Tetragonal MgLaCu from first principles

The starting structure is a calculated one from the Alexandria database (agm001027719).

r2SCAN: meta-GGA DFT (our DFT code), gave the structure
HSE06: hybrid DFT (our DFT code), relaxed for itself

Computing times, on virtual CPUs of a shared AMD EPYC server
Method | k-points | One run
r2SCAN (our DFT code) | 10×10×5 | 47 s on 1 CPU
r2SCAN+SOC (our DFT code) | 10×10×5 | 84 s on 4 CPUs
MS0 (VASP) | 10×10×5 | not given
HSE06 (our DFT code) | 8×8×4 | 50 s on 4 CPUs
One run is the wall time to compute the 6-atom cell from scratch, at fixed geometry with those k-points, plus any analysis of its bands, orbitals and charges, which differs between methods.

The plasma energy is the unscreened one, from the bands' slopes on the Fermi surface, which was sampled on a fine grid of its own, and not on the k-mesh. It is not the plasmon's energy, which is shifted by transitions between bands. Among metals that have been measured, Drude fits to optical data mostly come within 10% of such values for simple and noble metals. They are up to about 40% lower for transition metals and their compounds, and lower still for strongly correlated ones. The mean over directions is a root mean square, and can be far from the value in any one direction: here the values in the basal plane and along c differ by a factor of up to 1.6. The resistivity is only the part that phonons cause in a perfect, ordered crystal, by the Boltzmann equation with harmonic phonons and no thermal expansion. In tests, half of 74 compounds measured 1.1 to 2 times r2SCAN's value, or 1.2 to 2.1 times PBEsol's, in part from their defects. A quarter measured more, carbides often several times as much, and a few about a third less than was computed. With a mean free path under about 3 nm a real metal's resistivity begins to saturate. That is left out, and may be why PBEsol puts titanium's and vanadium's about 25% high. Vanadium's is 60% high in r2SCAN, which makes its coupling too strong. The mean over directions is the inverse of the mean conductivity, and is near a polycrystal's value. HSE06 tends to make a metal's bands too wide and its moments too large, so a GGA is often nearer to measurement.

Property | Method and value
Formation energy (eV/atom) | r2SCAN gives −0.105, HSE06 gives −0.122
Volume per atom (Å³) | r2SCAN gives 23.81, HSE06 gives 24.55
Resistivity from phonons at 300 K (mean over directions), in μΩ cm | r2SCAN gives 59.7
Drude plasma energy (mean over directions), in eV | r2SCAN gives 3.72

It has no band gap in r2SCAN. It has none in HSE06 either. The machine-learned potential PET-OMAD-S has no result, as it relaxes the parent to another structure.

A sample of this composition has been made, with a cell that fits P-62m (quoted by Stein et al., 2017).

At 0 K, r2SCAN finds no imaginary vibration in a supercell of 108 atoms.

The crystal is tetragonal, P4/nmm (No. 129, origin choice 1), with a = 4.186 Å, c = 8.150 Å. Its sites are Mg 2a (0, 0, 0); Cu 2c (0, 1/2, 0.227); La 2c (1/2, 0, 0.353).